Relaxed structures: GeSi9

In GeSi9, one Si atom in 27 (site 8 of 9) was replaced by P, Co or Ga. All runs used one cell of 30 atoms, in which the atoms and the lattice relaxed.

P substituting for Si (site 8 of 9) in GeSi9 (Cm), 1 in 27, relaxed in r2SCAN:
30
Lattice="6.3827 5.7958 0.004 -6.3827 5.7958 -0.004 -4.6369 0 8.194" pbc="T T T"
Si -1.797 1.932 0.818
Si -1.797 5.795 0.818
Si -1.77 9.66 0.818
Ge 0.562 1.945 1.221
Ge 0.562 5.783 1.221
Ge 0.593 9.66 1.228
Si 1.153 3.864 2.503
Si -5.202 5.805 2.473
Si 1.181 7.718 2.477
Si -2.901 1.919 2.896
Si -2.901 5.809 2.896
Si -2.906 9.66 2.874
Si -2.32 3.864 4.102
Si -8.68 5.779 4.09
Si -2.297 7.744 4.094
Si -6.357 5.804 4.514
Si 0.026 7.72 4.518
Si -0.005 3.864 4.551
Si -5.779 3.864 5.731
Si 0.588 5.798 5.747
Si -5.794 7.726 5.743
P -3.471 3.864 6.134
Si 2.907 5.796 6.124
Si -3.475 7.727 6.12
Si -2.891 1.934 7.331
Si -2.891 5.794 7.331
Si -2.872 9.66 7.334
Si -6.948 3.864 7.782
Si -0.583 5.782 7.784
Si -6.965 7.742 7.78

P substituting for Si (site 8 of 9) in GeSi9 (Cm), 1 in 27, relaxed in PBEsol:
30
Lattice="6.3785 5.7778 -0.0011 -6.3785 5.7778 0.0011 -4.6403 0 8.1805" pbc="T T T"
Si -1.801 1.926 0.82
Si -1.801 5.777 0.82
Si -1.768 9.63 0.822
Ge 0.557 1.941 1.214
Ge 0.557 5.763 1.214
Ge 0.595 9.63 1.224
Si 1.148 3.852 2.501
Si -5.198 5.79 2.473
Si 1.18 7.691 2.472
Si -2.901 1.911 2.895
Si -2.901 5.792 2.895
Si -2.91 9.63 2.868
Si -2.321 3.852 4.097
Si -8.674 5.758 4.089
Si -2.295 7.723 4.088
Si -0.01 3.852 4.545
Si -6.355 5.786 4.509
Si 0.023 7.696 4.507
Si -5.776 3.852 5.725
Si 0.584 5.781 5.738
Si -5.794 7.701 5.739
P -3.475 3.852 6.12
Si 2.9 5.779 6.105
Si -3.478 7.703 6.106
Si -2.894 1.933 7.316
Si -2.894 5.771 7.316
Si -2.873 9.63 7.319
Si -6.949 3.852 7.768
Si -0.59 5.762 7.768
Si -6.968 7.719 7.769

Co substituting for Si (site 8 of 9) in GeSi9 (Cm), 1 in 27, relaxed in r2SCAN:
30
Lattice="6.3531 5.8148 -0.0022 -6.3531 5.8148 0.0022 -4.6232 0 8.1662" pbc="T T T"
Si -1.788 1.943 0.823
Si -1.788 5.81 0.823
Si -1.783 9.691 0.789
Ge 0.572 1.943 1.183
Ge 0.572 5.81 1.183
Ge 0.585 9.691 1.224
Si 1.126 3.877 2.473
Si -5.179 5.826 2.475
Si 1.174 7.742 2.473
Si -2.881 1.951 2.91
Si -2.881 5.802 2.91
Si -2.899 9.691 2.855
Si -8.639 5.796 4.075
Si -2.286 7.772 4.073
Si -2.424 3.877 4.245
Si -0.061 3.877 4.524
Si -6.314 5.797 4.522
Si 0.039 7.771 4.52
Si -5.577 3.877 5.738
Si 0.57 5.81 5.713
Si -5.783 7.757 5.715
Si -3.468 7.79 6.093
Si -3.468 11.592 6.093
Co -3.412 3.877 6.236
Si -2.927 1.936 7.213
Si -2.927 5.817 7.213
Si -2.85 9.691 7.31
Si -6.885 3.877 7.737
Si -0.617 5.813 7.738
Si -6.97 7.755 7.741

Co substituting for Si (site 8 of 9) in GeSi9 (Cm), 1 in 27, relaxed in PBEsol:
30
Lattice="6.3342 5.8033 -0.0018 -6.3342 5.8033 0.0018 -4.609 0 8.1446" pbc="T T T"
Si -1.786 1.94 0.82
Si -1.786 5.798 0.82
Si -1.781 9.672 0.784
Ge 0.573 1.939 1.172
Ge 0.573 5.798 1.172
Ge 0.585 9.672 1.224
Si 1.115 3.869 2.469
Si -5.161 5.817 2.471
Si 1.173 7.724 2.469
Si -2.894 9.672 2.847
Si -2.867 1.952 2.908
Si -2.867 5.786 2.908
Si -8.611 5.784 4.062
Si -2.276 7.757 4.06
Si -2.436 3.869 4.257
Si -0.073 3.869 4.514
Si -6.292 5.78 4.515
Si 0.042 7.761 4.513
Si -5.532 3.869 5.722
Si 0.565 5.799 5.698
Si -5.769 7.742 5.7
Si -3.458 7.78 6.074
Si -3.458 11.564 6.074
Co -3.396 3.869 6.233
Si -2.922 1.939 7.177
Si -2.922 5.799 7.177
Si -2.836 9.672 7.292
Si -6.853 3.869 7.709
Si -0.62 5.802 7.719
Si -6.954 7.739 7.72

Ga substituting for Si (site 8 of 9) in GeSi9 (Cm), 1 in 27, relaxed in r2SCAN:
30
Lattice="6.4222 5.7914 0.0127 -6.4222 5.7914 -0.0127 -4.6544 0 8.2491" pbc="T T T"
Si -1.765 1.934 0.81
Si -1.765 5.788 0.81
Si -1.792 9.652 0.81
Ge 0.596 1.923 1.248
Ge 0.596 5.799 1.248
Ge 0.568 9.652 1.238
Si 1.208 3.861 2.516
Si -5.24 5.78 2.52
Si 1.182 7.733 2.532
Si -2.909 1.943 2.875
Si -2.909 5.779 2.875
Si -2.898 9.652 2.893
Si -2.327 0.015 4.114
Si -2.297 3.861 4.095
Si -2.327 7.707 4.114
Si 0.013 3.861 4.545
Si -6.435 5.786 4.553
Si -0.013 7.727 4.566
Si -5.851 3.861 5.774
Si 0.6 5.793 5.785
Si -5.822 7.72 5.772
Ga -3.5 3.861 6.169
Si 2.932 5.794 6.19
Si -3.49 7.719 6.177
Si -2.878 1.912 7.41
Si -2.878 5.81 7.41
Si -2.904 9.652 7.397
Si -7.012 3.861 7.823
Si -0.573 5.803 7.84
Si -6.995 7.711 7.827

Ga substituting for Si (site 8 of 9) in GeSi9 (Cm), 1 in 27, relaxed in PBEsol:
30
Lattice="6.4097 5.7808 0.0133 -6.4097 5.7808 -0.0133 -4.6445 0 8.2323" pbc="T T T"
Si -1.761 1.93 0.807
Si -1.761 5.777 0.807
Si -1.792 9.635 0.806
Ge 0.598 1.919 1.246
Ge 0.598 5.789 1.246
Ge 0.565 9.635 1.235
Si 1.209 3.854 2.513
Si -5.231 5.768 2.518
Si 1.179 7.721 2.531
Si -2.903 1.941 2.867
Si -2.903 5.767 2.867
Si -2.889 9.635 2.889
Si -2.323 0.017 4.105
Si -2.292 3.854 4.087
Si -2.323 7.691 4.105
Si 0.014 3.854 4.536
Si -6.424 5.776 4.547
Si -0.014 7.713 4.561
Si -5.839 3.854 5.765
Si 0.6 5.782 5.773
Si -5.809 7.707 5.759
Ga -3.492 3.854 6.155
Si 2.927 5.783 6.177
Si -3.482 7.706 6.164
Si -2.872 1.909 7.391
Si -2.872 5.798 7.391
Si -2.898 9.635 7.38
Si -6.999 3.854 7.808
Si -0.571 5.793 7.823
Si -6.98 7.695 7.81
